Computed properties of NaInSnO4 (Pmc21)

NaInSnO4 was modelled from CuInSnO4 (Pmc21; itself made from Cd2SnO4 by substitution) by replacing Cu by Na.

We optimised the atoms and lattice with plane-wave r2SCAN in our DFT code, keeping the symmetry. We then ran the hybrid HSEsol (our DFT code) on the result. For comparison we relaxed it with PBE (our DFT code) and the machine-learned potential SevenNet-l3i5.

Computing times, on virtual CPUs of a shared Intel Xeon (Granite Rapids) server
Method | k-points | One run
r2SCAN (our DFT code) | 9×6×3 | 3.5 min on 1 CPU
r2SCAN (VASP) | 9×6×3 | not given
PBE (our DFT code) | 9×6×3 | 2.6 min on 1 CPU
r2SCAN (our DFT code, second run) | 9×6×3 | 78 s on 1 CPU
HSEsol (our DFT code) | 5×3×2 | 2.9 min on 2 CPUs
SevenNet-l3i5 | n/a | 1 s on 1 CPU
One run is the wall time to compute the 14-atom cell from scratch, at fixed geometry with those k-points, plus any analysis of its bands, orbitals and charges, which differs between methods.

The crystal is orthorhombic (Pmc21). Its primitive cell in extended XYZ format, in Å:
14
Lattice="3.1972 0 0 0 5.5227 0 0 0 9.9083" pbc="T T T"
O 0 5.049 8.021
O 0 2.986 1.674
O 0 2.537 6.628
O 0 0.474 3.066
O 1.599 0.071 5.581
O 1.599 2.411 4.224
O 1.599 5.451 0.627
O 1.599 3.111 9.178
Na 1.599 4.353 3.206
Na 1.599 1.17 8.16
In 1.599 3.948 7.008
In 1.599 1.575 2.054
Sn 0 4.201 0.011
Sn 0 1.322 4.966

Na has 3 O at 2.19 to 2.30 Å; In has 6 O at 2.17 to 2.33 Å; Sn has 6 O at 2.06 to 2.12 Å.

Property | r2SCAN | HSEsol | PBE | SevenNet-l3i5
Band gap (eV) | 2.32 | 3.17 | 1.52 | n/a
Formation energy (eV/atom) | −1.864 | n/a | −1.616 | −1.644
Volume per atom (Å³) | 12.50 | n/a | 13.09 | 13.14
Bulk modulus (GPa) | n/a | n/a | n/a | 81
Harmonic-mean electron mass (m_e) | 0.266 | n/a | 0.235 | n/a

In r2SCAN the gap is nearly direct; the valence edge is mainly O p.

At 0 K, SevenNet-l3i5 finds no imaginary vibration in a supercell of 28 atoms.